Relaxed structures: HfTaNb4N6

One point defect at a time was put into HfTaNb4N6: N vacancy (next to 5 Nb and 1 Ta); N vacancy (next to 1 Hf, 3 Nb and 2 Ta); Ta-on-Nb antisite (site 1 of 4). The perfect cell has 24 atoms. Its lattice was held, and the atoms relaxed.

A neutral N vacancy (next to 5 Nb and 1 Ta) in HfTaNb4N6 (Pm), 24-atom cell, relaxed in r2SCAN:
23
Lattice="0 5.9886 -0.0005 5.5635 2.9943 -0.0002 0 -1.4965 -7.7743" pbc="T T T"
Hf 0.01 -0.002 -6.922
Hf 5.562 5.991 -6.906
Nb 2.782 4.488 -6.055
Nb 2.778 1.504 -6.033
N 1.396 -0.005 -5.162
N 1.396 3.001 -5.163
N 4.179 2.988 -5.158
N 4.173 5.996 -5.152
Ta 0.024 1.493 -4.286
Ta 5.559 7.486 -4.265
Nb 2.768 3.015 -3.476
Nb 2.767 5.971 -3.478
N 1.401 4.492 -2.607
N 4.189 4.491 -2.588
N 4.124 7.486 -2.62
Nb 0.009 -0.016 -1.76
Nb 0.009 3.01 -1.755
Nb 2.783 4.49 -0.881
Nb 2.76 1.5 -0.839
N 1.419 3.008 -0.007
N 4.145 3.006 -0.01
N 1.422 5.974 -0.008
N 4.151 5.978 -0.014

A neutral N vacancy (next to 5 Nb and 1 Ta) in HfTaNb4N6 (Pm), 24-atom cell, relaxed in PBEsol:
23
Lattice="0 5.963 -0.0013 5.5006 2.9815 -0.0007 0 -1.489 -7.7452" pbc="T T T"
Hf 0.01 -0.001 -6.902
Hf 5.499 5.967 -6.884
Nb 2.745 1.498 -6.01
Nb 2.75 4.469 -6.032
N 1.382 -0.005 -5.142
N 1.381 2.99 -5.143
N 4.129 2.977 -5.143
N 4.123 5.969 -5.136
Ta 0.025 1.486 -4.27
Ta 5.494 7.455 -4.252
Nb 2.738 3.004 -3.461
Nb 2.738 5.945 -3.463
N 1.383 4.473 -2.593
N 4.153 4.472 -2.576
N 4.071 7.455 -2.607
Nb 0.006 -0.018 -1.748
Nb 0.005 2.999 -1.744
Nb 2.753 4.471 -0.882
Nb 2.733 1.493 -0.838
N 1.406 2.994 -0.014
N 4.096 2.993 -0.011
N 1.408 5.949 -0.016
N 4.102 5.953 -0.015

A neutral N vacancy (next to 1 Hf, 3 Nb and 2 Ta) in HfTaNb4N6 (Pm), 24-atom cell, relaxed in r2SCAN:
23
Lattice="0 5.9886 -0.0005 5.5635 2.9943 -0.0002 0 -1.4965 -7.7743" pbc="T T T"
Hf 0.004 0.001 -6.891
Hf 0.008 2.991 -6.931
Nb 2.762 1.471 -6.058
Nb 2.759 4.52 -6.054
N 4.134 2.995 -5.169
N 1.404 0.002 -5.135
N 4.204 5.988 -5.134
Ta 0.009 1.48 -4.271
Ta 0.011 4.506 -4.27
Nb 2.791 5.989 -3.467
Nb 2.747 2.998 -3.445
N 1.399 1.482 -2.603
N 1.399 4.505 -2.602
N 4.162 4.497 -2.603
N 4.168 7.482 -2.608
Nb 0 0.001 -1.755
Nb 0.007 2.991 -1.775
Nb 2.781 1.494 -0.877
Nb 2.776 4.498 -0.857
N 1.418 2.985 -0.035
N 4.153 2.999 -0.011
N 1.417 5.999 -0.041
N 4.157 5.983 -0.013

A neutral N vacancy (next to 1 Hf, 3 Nb and 2 Ta) in HfTaNb4N6 (Pm), 24-atom cell, relaxed in PBEsol:
23
Lattice="0 5.963 -0.0013 5.5006 2.9815 -0.0007 0 -1.489 -7.7452" pbc="T T T"
Hf 0.002 0.002 -6.867
Hf 0.009 2.979 -6.904
Nb 2.736 1.465 -6.037
Nb 2.733 4.502 -6.033
N 1.389 0.002 -5.118
N 4.075 2.983 -5.149
N 4.16 5.963 -5.116
Ta 0.005 1.474 -4.258
Ta 0.008 4.487 -4.257
Nb 2.76 5.964 -3.455
Nb 2.715 2.986 -3.43
N 1.383 1.476 -2.591
N 1.383 4.487 -2.59
N 4.116 4.477 -2.586
N 4.122 7.452 -2.592
Nb 0.008 2.978 -1.765
Nb 0.001 0.002 -1.744
Nb 2.75 1.487 -0.876
Nb 2.745 4.478 -0.855
N 1.403 2.972 -0.037
N 4.105 2.985 -0.019
N 1.401 5.974 -0.042
N 4.111 5.959 -0.024

A neutral Ta-on-Nb antisite (site 1 of 4) in HfTaNb4N6 (Pm), 24-atom cell, relaxed in r2SCAN:
24
Lattice="0 5.9886 -0.0005 5.5635 2.9943 -0.0002 0 -1.4965 -7.7743" pbc="T T T"
Hf 0.009 2.995 -6.919
Hf 5.555 2.995 -6.919
Nb 2.782 1.494 -6.037
Nb 2.782 4.496 -6.038
N 1.397 0 -5.144
N 1.4 2.995 -5.145
N 4.164 2.995 -5.145
N 4.166 5.988 -5.145
Ta 0.002 1.497 -4.292
Ta 5.561 7.486 -4.292
Nb 2.782 2.998 -3.452
Nb 2.782 5.985 -3.452
N 1.401 1.497 -2.594
N 1.392 4.492 -2.612
N 4.171 4.492 -2.612
N 4.163 7.486 -2.595
Nb 0 0 -1.765
Nb 0 2.994 -1.765
Ta 2.782 1.498 -0.865
Nb 2.782 4.492 -0.875
N 1.425 2.98 -0.022
N 4.139 2.98 -0.022
N 1.424 6.003 -0.022
N 4.139 6.003 -0.022

A neutral Ta-on-Nb antisite (site 1 of 4) in HfTaNb4N6 (Pm), 24-atom cell, relaxed in PBEsol:
24
Lattice="0 5.963 -0.0013 5.5006 2.9815 -0.0007 0 -1.489 -7.7452" pbc="T T T"
Hf 0.008 2.983 -6.895
Hf 5.492 2.983 -6.895
Nb 2.75 1.49 -6.016
Nb 2.75 4.476 -6.017
N 1.383 0 -5.127
N 1.386 2.983 -5.127
N 4.115 2.983 -5.127
N 4.117 5.963 -5.128
Ta 0.002 1.492 -4.277
Ta 5.499 7.455 -4.278
Nb 2.75 2.986 -3.439
Nb 2.75 5.96 -3.44
N 1.382 1.491 -2.584
N 1.376 4.473 -2.598
N 4.125 4.473 -2.598
N 4.118 7.454 -2.585
Nb 0 0 -1.753
Nb 0 2.982 -1.754
Ta 2.75 1.491 -0.865
Nb 2.75 4.473 -0.873
N 1.408 2.97 -0.025
N 4.092 2.97 -0.025
N 1.408 5.975 -0.026
N 4.093 5.975 -0.026
